Crystal record: CrPtPdNi (P2/m)

CrPtPdNi was built from FePtPdNi (P2/m; itself made from NiFe by substitution) by replacing Fe by Cr.

How was it computed?
r2SCAN: meta-GGA DFT (VASP), gave the structure
PBEsol: plane-wave DFT (VASP), relaxed for itself
MACE-MPA-0: machine-learned potential, relaxed for itself
WC: all-electron DFT with the Wu-Cohen GGA (FLEUR), at the r2SCAN geometry

Computing times, on virtual CPUs of a shared Intel Xeon server
Method | k-points | One run
r2SCAN (VASP) | 8×13×8 | not given
PBEsol (VASP) | 8×13×8 | not given
WC (FLEUR) | 8×13×8 | 7 min on 4 CPUs
r2SCAN+rVV10 (VASP) | 8×13×8 | not given
MACE-MPA-0 | n/a | under 1 s on 1 CPU
One run is the wall time to compute the 4-atom cell from scratch, at fixed geometry with those k-points, plus any analysis of its bands, orbitals and charges, which differs between methods.

r2SCAN tends to overstate a metal's moments. The Fermi velocity is from interpolated bands, which at times puts it 10 to 20% too low. The density of states is a broadened average over interpolated bands, and can be 20% or more from the value at the Fermi level itself. Bulk CrPtPdNi was computed with parallel spins. At its relaxed geometry under PBEsol, the lower of two antiparallel starts ends about 230 meV per magnetic atom lower, so the moment, gap and stability given are not the ground state's. That test may not hold for r2SCAN, which finds much larger moments.

Where are the atoms?
The crystal is monoclinic (P2/m). Its primitive cell in extended XYZ format, in Å:
4
Lattice="4.5115 0 -0.021 0 2.7905 0 -1.4971 0 4.4319" pbc="T T T"
Cr 0 0 0
Ni -0.749 1.395 2.216
Pd 2.256 1.395 -0.011
Pt 1.507 0 2.205

What is known of its stability?
At 0 K, MACE-MPA-0 finds no imaginary vibration in a supercell of 64 atoms.

What does the calculation predict?
Property | r2SCAN | PBEsol | MACE-MPA-0 | WC
Formation energy (eV/atom) | −0.045 | 0.045 | 0.019 | n/a
Spin moment per atom (μB) | 1.11 | 0.81 | n/a | 0.84
Volume per atom (Å³) | 13.93 | 13.36 | 14.10 | n/a
Bulk modulus (GPa) | n/a | n/a | 169 | n/a
Density of states at E_F (states/eV per atom) | 1.12 | 1.34 | n/a | 1.37
Mean Fermi velocity (10⁵ m/s) | 3.3 | 2.7 | n/a | 2.7

It has no band gap in r2SCAN, and the states at the Fermi level are mainly Cr d and Ni d.